Relaxed structures: CdZn3Se3Te

In CdZn3Se3Te, a fraction x of the Se atoms was replaced by S. Every composition used one cell of 16 atoms with 6 of these sites, and the atoms and the lattice relaxed.

Cd2Zn6Se5STe2 (Cm), relaxed in PBEsol (VASP):
{"group": "Cm", "cell": {"a": 14.264, "b": 8.227, "c": 8.261, "beta": 125.31}, "sites": [["Cd", "2a", 0.0029, 0.5, 0.4882], ["Cd", "2a", 0.4898, 0.5, 0.9822], ["S", "2a", 0.3746, 0, 0.1057], ["Se", "2a", 0.3717, 0.5, 0.129], ["Se", "2a", 0.3729, 0.5, 0.5994], ["Se", "2a", 0.3758, 0, 0.6278], ["Se", "4b", 0.1357, 0.2393, 0.628], ["Te", "4b", 0.1344, 0.2585, 0.1255], ["Zn", "2a", 0.0062, 0, 0.4966], ["Zn", "2a", 0.4911, 0, 0.9905], ["Zn", "4b", 0.2584, 0.248, 0.5091], ["Zn", "4b", 0.2617, 0.2406, 0.994]]}

Cd2Zn6Se5STe2 (Cm), relaxed in r2SCAN (VASP):
{"group": "Cm", "cell": {"a": 14.347, "b": 8.279, "c": 8.316, "beta": 125.3}, "sites": [["Cd", "2a", 0.0139, 0.5, 0.5121], ["Cd", "2a", 0.0271, 0, 0.018], ["S", "2a", 0.1424, 0.5, 0.8954], ["Se", "2a", 0.1407, 0.5, 0.3716], ["Se", "2a", 0.1435, 0, 0.4004], ["Se", "2a", 0.1449, 0, 0.871], ["Se", "4b", 0.3807, 0.2609, 0.372], ["Te", "4b", 0.3822, 0.2417, 0.8739], ["Zn", "2a", 0.0104, 0, 0.5038], ["Zn", "2a", 0.0251, 0.5, 0.0093], ["Zn", "4b", 0.2553, 0.2592, 0.0064], ["Zn", "4b", 0.2579, 0.2521, 0.4907]]}

CdZn3SeS2Te (Imm2), relaxed in PBEsol (VASP):
{"group": "Imm2", "cell": {"a": 8.068, "b": 8.137, "c": 11.421}, "sites": [["Cd", "2a", 0, 0, 0.5001], ["Cd", "2a", 0, 0, 0.9831], ["S", "4d", 0, 0.2608, 0.3749], ["S", "4d", 0, 0.2659, 0.8728], ["Se", "4c", 0.2386, 0.5, 0.1364], ["Te", "4c", 0.242, 0.5, 0.6345], ["Zn", "2b", 0, 0.5, 0.4871], ["Zn", "2b", 0, 0.5, 0.9987], ["Zn", "8e", 0.2485, 0.2586, 0.2648]]}

CdZn3SeS2Te (Imm2), relaxed in r2SCAN (VASP):
{"group": "Imm2", "cell": {"a": 8.122, "b": 8.193, "c": 11.488}, "sites": [["Cd", "2a", 0, 0, 0.5004], ["Cd", "2a", 0, 0, 0.9824], ["S", "4d", 0, 0.2614, 0.375], ["S", "4d", 0, 0.2663, 0.8726], ["Se", "4c", 0.2384, 0.5, 0.1367], ["Te", "4c", 0.2425, 0.5, 0.6344], ["Zn", "2b", 0, 0.5, 0.4876], ["Zn", "2b", 0, 0.5, 0.999], ["Zn", "8e", 0.2479, 0.2584, 0.2645]]}

Cd2Zn6SeS5Te2 (Cm), relaxed in PBEsol (VASP):
{"group": "Cm", "cell": {"a": 13.892, "b": 8.087, "c": 8.024, "beta": 125.17}, "sites": [["Cd", "2a", 0.0047, 0.5, 0.4902], ["Cd", "2a", 0.0265, 0, 0.0196], ["S", "2a", 0.3713, 0, 0.1011], ["S", "4b", 0.1334, 0.2398, 0.6258], ["S", "4b", 0.1359, 0.267, 0.1272], ["Se", "2a", 0.3721, 0, 0.6251], ["Te", "2a", 0.3731, 0.5, 0.1231], ["Te", "2a", 0.3742, 0.5, 0.6093], ["Zn", "2a", 0.0053, 0.5, 0.0029], ["Zn", "2a", 0.0211, 0, 0.5125], ["Zn", "4b", 0.2429, 0.2413, 0.4859], ["Zn", "4b", 0.2474, 0.2344, 0.9866]]}

Cd2Zn6SeS5Te2 (Cm), relaxed in r2SCAN (VASP):
{"group": "Cm", "cell": {"a": 13.982, "b": 8.144, "c": 8.078, "beta": 125.19}, "sites": [["Cd", "2a", 0.0047, 0.5, 0.4898], ["Cd", "2a", 0.0267, 0, 0.019], ["S", "2a", 0.3707, 0, 0.1002], ["S", "4b", 0.1334, 0.2391, 0.6258], ["S", "4b", 0.1359, 0.2671, 0.1278], ["Se", "2a", 0.372, 0, 0.6251], ["Te", "2a", 0.3731, 0.5, 0.1223], ["Te", "2a", 0.3742, 0.5, 0.6089], ["Zn", "2a", 0.0053, 0.5, 0.0029], ["Zn", "2a", 0.0207, 0, 0.5115], ["Zn", "4b", 0.2434, 0.2414, 0.4872], ["Zn", "4b", 0.2473, 0.2349, 0.9867]]}

CdZn3S3Te (Imm2), relaxed in PBEsol (VASP):
{"group": "Imm2", "cell": {"a": 7.979, "b": 8.036, "c": 11.288}, "sites": [["Cd", "2b", 0, 0.5, 0.4901], ["Cd", "2b", 0, 0.5, 0.964], ["S", "4c", 0.2382, 0, 0.1202], ["S", "4d", 0, 0.2319, 0.8555], ["S", "4d", 0, 0.2403, 0.3583], ["Te", "4c", 0.2431, 0, 0.6183], ["Zn", "2a", 0, 0, 0.4707], ["Zn", "2a", 0, 0, 0.9906], ["Zn", "8e", 0.2479, 0.2342, 0.245]]}

CdZn3S3Te (Imm2), relaxed in r2SCAN (VASP):
{"group": "Imm2", "cell": {"a": 8.035, "b": 8.093, "c": 11.362}, "sites": [["Cd", "2b", 0, 0.5, 0.0191], ["Cd", "2b", 0, 0.5, 0.4934], ["S", "4c", 0.238, 0, 0.8629], ["S", "4d", 0, 0.2322, 0.1279], ["S", "4d", 0, 0.2395, 0.6253], ["Te", "4c", 0.243, 0, 0.3651], ["Zn", "2a", 0, 0, 0.5125], ["Zn", "2a", 0, 0, 0.9932], ["Zn", "8e", 0.2479, 0.2345, 0.7385]]}
